Relaxed structures: GaAlInN3

Films of GaAlInN3 with (11-20) faces were cut to different thicknesses. Each has the bulk's composition, and bare surfaces. The in-plane lattice was held at the bulk's, and all atoms relaxed.

The (11-20) surface of GaAlInN3 (P3m1), 4.6 Å film, relaxed in PBEsol (VASP):
18
Lattice="7.5298 0 0 0 5.2751 0 0 0 16.0456" pbc="T T F"
In 2.574 4.302 6.271
N 1.03 1.029 6.551
N 4.013 2.495 6.564
Ga 7.43 2.787 6.613
N 6.206 4.411 6.631
Al 5.099 0.793 6.717
Ga 7.525 0.049 8.023
In 2.514 1.723 8.023
N 6.193 1.792 8.023
Al 5.033 3.479 8.023
N 1.163 3.64 8.023
N 3.931 5.158 8.023
Al 5.099 0.793 9.329
Ga 7.43 2.787 9.433
N 6.206 4.411 9.414
N 1.03 1.029 9.494
N 4.013 2.495 9.482
In 2.574 4.302 9.774

The (11-20) surface of GaAlInN3 (P3m1), 6.1 Å film, relaxed in PBEsol (VASP):
24
Lattice="7.5298 0 0 0 5.2751 0 0 0 17.5684" pbc="T T F"
In 2.582 4.331 6.293
N 1.083 1.015 6.482
N 3.993 2.501 6.544
N 6.194 4.419 6.624
Ga 7.43 2.723 6.697
Al 5.069 0.823 6.803
Ga 7.503 0.03 7.748
Al 5.05 3.482 7.847
In 2.503 1.744 7.922
N 1.174 3.657 7.891
N 6.224 1.78 7.968
N 3.906 5.145 7.966
N 3.906 2.508 9.602
In 2.503 4.381 9.647
N 6.224 4.418 9.6
Al 5.05 0.844 9.722
N 1.174 1.02 9.678
Ga 7.503 2.667 9.82
Al 5.069 3.46 10.765
Ga 7.43 0.086 10.871
N 6.194 1.781 10.944
N 3.993 5.139 11.024
N 1.083 3.653 11.086
In 2.582 1.694 11.275

The (11-20) surface of GaAlInN3 (P3m1), 7.6 Å film, relaxed in PBEsol (VASP):
30
Lattice="7.5298 0 0 0 5.2751 0 0 0 19.0912" pbc="T T F"
In 2.6 4.312 6.257
N 1.046 1.017 6.497
N 4.044 2.527 6.559
Ga 7.397 2.753 6.646
N 6.216 4.424 6.688
Al 5.11 0.818 6.782
Ga 0.002 0.038 7.905
In 2.518 1.744 7.897
N 1.156 3.606 7.933
N 6.209 1.775 8.043
Al 5.053 3.502 8.006
N 3.923 5.191 7.992
Al 5.089 0.837 9.546
N 1.048 0.925 9.546
N 3.936 2.557 9.546
Ga 7.422 2.679 9.546
N 6.156 4.338 9.546
In 2.515 4.379 9.546
N 6.209 1.775 11.048
Al 5.053 3.502 11.085
N 3.923 5.191 11.099
Ga 0.002 0.038 11.187
In 2.518 1.744 11.194
N 1.156 3.606 11.159
Al 5.11 0.818 12.309
Ga 7.397 2.753 12.445
N 6.216 4.424 12.403
N 4.044 2.527 12.533
N 1.046 1.017 12.594
In 2.6 4.312 12.834

The (11-20) surface of GaAlInN3 (P3m1), 9.1 Å film, relaxed in PBEsol (VASP):
36
Lattice="7.5298 0 0 0 5.2751 0 0 0 20.614" pbc="T T F"
In 3.093 4.497 6.088
N 1.334 1.341 6.25
N 4.427 2.744 6.434
Ga 0.215 3.025 6.557
N 6.538 4.733 6.582
Al 5.469 1.084 6.805
N 1.596 3.945 7.489
Ga 0.404 0.302 7.581
In 2.852 1.896 7.586
N 4.207 0.114 7.802
N 6.584 2.151 7.85
Al 5.402 3.777 7.761
N 0.407 0.39 9.604
In 1.784 3.856 9.586
N 3.174 2.027 9.683
N 5.449 3.923 9.696
Al 4.311 0.319 9.759
Ga 6.757 2.075 9.78
Ga 6.757 4.712 10.834
N 5.449 1.285 10.918
Al 4.311 2.957 10.855
N 3.174 4.665 10.931
In 1.784 1.218 11.028
N 0.407 3.028 11.01
N 4.207 2.752 12.812
N 6.584 4.789 12.764
Al 5.402 1.14 12.853
Ga 0.404 2.94 13.033
In 2.852 4.534 13.028
N 1.596 1.308 13.125
Al 5.469 3.721 13.809
N 6.538 2.095 14.032
Ga 0.215 0.388 14.057
N 4.427 0.107 14.18
N 1.334 3.979 14.364
In 3.093 1.86 14.526
